Relaxed structures: Cu2ZnGeS4

In Cu2ZnGeS4, every Cu atom was replaced by Ag or Au. Each began in the structure of Cu2ZnGeS4, and the atoms and the lattice relaxed within its symmetry.

Cu2ZnGeS4 (I-42m), relaxed in r2SCAN+SOC (our DFT code):
{"group": "I-42m", "cell": {"a": 5.281, "c": 10.623}, "sites": [["Cu", "4d", 0, 0.5, 0.25], ["Ge", "2b", 0, 0, 0.5], ["S", "8i", 0.2423, 0.2423, 0.6271], ["Zn", "2a", 0, 0, 0]]}

Cu2ZnGeS4 (I-42m), relaxed in r2SCAN50 (our DFT code):
{"group": "I-42m", "cell": {"a": 5.273, "c": 10.775}, "sites": [["Cu", "4d", 0, 0.5, 0.25], ["Ge", "2b", 0, 0, 0.5], ["S", "8i", 0.2381, 0.2381, 0.622], ["Zn", "2a", 0, 0, 0]]}

Cu2ZnGeS4 (I-42m), relaxed in rev-vdW-DF2 (CP2K):
{"group": "I-42m", "cell": {"a": 5.334, "c": 10.732}, "sites": [["Cu", "4d", 0, 0.5, 0.25], ["Ge", "2b", 0, 0, 0.5], ["S", "8i", 0.2443, 0.2443, 0.6285], ["Zn", "2a", 0, 0, 0]]}

Ag2ZnGeS4 (I-42m), relaxed in SG4 (VASP):
{"group": "I-42m", "cell": {"a": 5.298, "c": 11.852}, "sites": [["Ag", "4d", 0, 0.5, 0.25], ["Ge", "2b", 0, 0, 0.5], ["S", "8i", 0.2416, 0.2416, 0.6115], ["Zn", "2a", 0, 0, 0]]}

Ag2ZnGeS4 (I-42m), relaxed in r2SCAN50 (our DFT code):
{"group": "I-42m", "cell": {"a": 5.308, "c": 12.167}, "sites": [["Ag", "4d", 0, 0.5, 0.25], ["Ge", "2b", 0, 0, 0.5], ["S", "8i", 0.2374, 0.2374, 0.6068], ["Zn", "2a", 0, 0, 0]]}

Au2ZnGeS4 (I-42m), unstable to distortion according to a learned potential, relaxed in SG4 (VASP):
{"group": "I-42m", "cell": {"a": 5.352, "c": 11.514}, "sites": [["Au", "4d", 0, 0.5, 0.25], ["Ge", "2b", 0, 0, 0.5], ["S", "8i", 0.2429, 0.2429, 0.6143], ["Zn", "2a", 0, 0, 0]]}

Au2ZnGeS4 (I-42m), unstable to distortion according to a learned potential, relaxed in r2SCAN+SOC (our DFT code):
{"group": "I-42m", "cell": {"a": 5.376, "c": 11.662}, "sites": [["Au", "4d", 0, 0.5, 0.25], ["Ge", "2b", 0, 0, 0.5], ["S", "8i", 0.2419, 0.2419, 0.6129], ["Zn", "2a", 0, 0, 0]]}

Au2ZnGeS4 (I-42m), unstable to distortion according to a learned potential, relaxed in r2SCAN50 (our DFT code):
{"group": "I-42m", "cell": {"a": 5.348, "c": 11.7}, "sites": [["Au", "4d", 0, 0.5, 0.25], ["Ge", "2b", 0, 0, 0.5], ["S", "8i", 0.2381, 0.2381, 0.61], ["Zn", "2a", 0, 0, 0]]}

Au2ZnGeS4 (I-42m), unstable to distortion according to a learned potential, relaxed in rev-vdW-DF2 (CP2K):
{"group": "I-42m", "cell": {"a": 5.422, "c": 11.775}, "sites": [["Au", "4d", 0, 0.5, 0.25], ["Ge", "2b", 0, 0, 0.5], ["S", "8i", 0.2439, 0.2439, 0.6145], ["Zn", "2a", 0, 0, 0]]}
